Relaxed structures: Co3NiSiGe

In Co3NiSiGe, every Ni atom was replaced by Ru, Pd, Ir or Pt. Each began in the structure of Co3NiSiGe, and the atoms and the lattice relaxed within its symmetry.

Co3PtSiGe (Pm), held on the lattice of Co3NiSiGe, spin-polarized, relaxed in PBE:
{"group": "Pm", "cell": {"a": 4.998, "b": 3.754, "c": 7.182, "beta": 90.68}, "sites": [["Co", "1a", 0.0385, 0, 0.2135], ["Co", "1a", 0.1705, 0, 0.5747], ["Co", "1b", 0.3166, 0.5, 0.0587], ["Co", "1b", 0.454, 0.5, 0.7141], ["Co", "1b", 0.8262, 0.5, 0.4314], ["Co", "1b", 0.9711, 0.5, 0.7819], ["Ge", "1a", 0.7131, 0, 0.6037], ["Ge", "1b", 0.2709, 0.5, 0.4021], ["Pt", "1a", 0.5334, 0, 0.286], ["Pt", "1a", 0.6727, 0, 0.9349], ["Si", "1a", 0.1959, 0, 0.8908], ["Si", "1b", 0.8371, 0.5, 0.1083]]}
